Relaxed structures: ZnGeN2

Films of ZnGeN2 with (11-20) faces were cut to different thicknesses. Each has the bulk's composition, and bare surfaces. Indices refer to the conventional cell of the ordered crystal (R3m). The in-plane lattice was held at the bulk's, and all atoms relaxed.

The (11-20) surface of ZnGeN2 (R3m), 4.8 Å film, relaxed in PBEsol (GPAW):
12
Lattice="5.5671 -0.0011 0 -1.8227 5.2092 0 0 0 16.1833" pbc="T T F"
N 4.529 0.67 6.292
N 0.927 3.308 6.56
Ge 1.159 5.107 6.646
Zn -0.848 2.527 6.679
Zn 5.476 0.03 8.092
N 1.83 0.729 8.092
Ge 1.878 2.669 8.092
N 3.594 3.294 8.092
Zn -0.848 2.527 9.504
Ge 1.159 5.107 9.537
N 0.927 3.308 9.623
N 4.529 0.67 9.891

The (11-20) surface of ZnGeN2 (R3m), 6.4 Å film, relaxed in PBEsol (GPAW):
16
Lattice="5.5671 -0.0011 0 -1.8227 5.2092 0 0 0 17.775" pbc="T T F"
N 4.548 0.648 6.224
Zn -0.854 2.476 6.733
N 0.896 3.327 6.658
Ge 1.192 5.126 6.704
Zn 5.491 0.021 7.99
Ge 1.916 2.648 8.048
N 1.863 0.707 8.053
N 3.62 3.274 8.118
Ge 2.827 0.043 9.727
N 4.531 0.669 9.657
N 0.952 3.312 9.722
Zn 4.58 2.626 9.785
Zn -1.765 5.081 11.042
N 1.808 0.723 11.117
Ge 2.103 2.521 11.071
N 3.637 3.253 11.551

The (11-20) surface of ZnGeN2 (R3m), 8.0 Å film, relaxed in PBEsol (GPAW):
20
Lattice="5.5671 -0.0011 0 -1.8227 5.2092 0 0 0 19.3666" pbc="T T F"
N 4.548 0.634 6.22
N 0.91 3.31 6.645
Zn -0.84 2.468 6.684
Ge 1.199 5.103 6.696
Zn 5.484 0.014 8.024
N 3.629 3.272 8.044
N 1.865 0.707 8.1
Ge 1.922 2.659 8.069
Ge 2.837 0.039 9.683
N 4.547 0.655 9.683
Zn 4.57 2.644 9.683
N 0.986 3.288 9.683
Zn 5.484 0.014 11.343
N 1.865 0.707 11.267
Ge 1.922 2.659 11.298
N 3.629 3.272 11.322
Zn -0.84 2.468 12.682
N 0.91 3.31 12.722
Ge 1.199 5.103 12.671
N 4.548 0.634 13.147

The (11-20) surface of ZnGeN2 (R3m), 9.5 Å film, relaxed in PBEsol (GPAW):
24
Lattice="5.5671 -0.0011 0 -1.8227 5.2092 0 0 0 20.9583" pbc="T T F"
N 4.545 0.626 6.187
Zn -0.845 2.45 6.69
N 0.9 3.31 6.682
Ge 1.204 5.103 6.704
Zn 5.5 0.002 7.983
N 1.873 0.702 8.097
Ge 1.929 2.649 8.078
N 3.633 3.263 8.054
N 4.561 0.653 9.617
Ge 2.855 0.052 9.694
Zn 4.569 2.631 9.705
N 0.98 3.295 9.723
N 1.892 0.69 11.236
Zn 5.48 0.027 11.253
Ge 1.943 2.656 11.264
N 3.65 3.257 11.341
Ge 2.841 0.045 12.88
N 4.544 0.658 12.904
N 0.961 3.306 12.861
Zn 4.589 2.607 12.976
N 1.811 0.705 14.276
Ge 2.116 2.498 14.255
Zn -1.757 5.055 14.268
N 3.634 3.23 14.771
